Crystal record: Al2AsPO8 (P222)

Al2AsPO8 was built from Al2BiPO8 (P222; itself made from AlPS4 by substitution) by replacing Bi by As.

VASP relaxed the cell in PBE+D3(BJ), with PBE PAW potentials (O, Al, P, As), a 520 eV cutoff, Gaussian smearing of 0.02 eV. That geometry also served for the hybrid HSE06@PBE (GPAW). A copy was also relaxed with the machine-learned potential SevenNet-l3i5+D3(BJ).

Computing times, on virtual CPUs of a shared server
Method | k-points | One run
PBE+D3(BJ) (VASP) | 5×6×4 | not given
HSE06@PBE (GPAW) | 3×3×2 | 2.8 min on 2 CPUs
SevenNet-l3i5+D3(BJ) | n/a | under 1 s on 1 CPU
One run is the wall time to compute the 12-atom cell from scratch, at fixed geometry with those k-points, plus any analysis of its bands, orbitals and charges, which differs between methods.

The formation energy's elemental references include orthorhombic P.

The crystal is orthorhombic (P222). Its primitive cell in POSCAR format:
Al2AsPO8
1.0
5.0522 0 0
0 4.8017 0
0 0 7.2391
O Al P As
8 2 1 1
Direct
0.1728 0.2855 0.1109
0.1728 0.7145 0.8891
0.8272 0.2855 0.8891
0.8272 0.7145 0.1109
0.7602 0.8145 0.6219
0.7602 0.1855 0.3781
0.2398 0.8145 0.3781
0.2398 0.1855 0.6219
0 0 0
0.5 0 0.5
0 0.5 0
0 0 0.5

At 0 K, SevenNet-l3i5+D3(BJ) finds almost no stiffness against one strain.

Property | Method and value
Band gap (eV) | PBE+D3(BJ) gives 3.49, HSE06@PBE gives 5.37
Formation energy (eV/atom) | PBE+D3(BJ) gives −1.979, SevenNet-l3i5+D3(BJ) gives −1.987
Volume per atom (Å³) | PBE+D3(BJ) gives 14.63, SevenNet-l3i5+D3(BJ) gives 14.70
Harmonic-mean electron mass (m_e) | PBE+D3(BJ) gives 0.671

In PBE+D3(BJ) the gap is indirect; the valence edge is mainly O p; the conduction edge is mainly O p, O s and As s.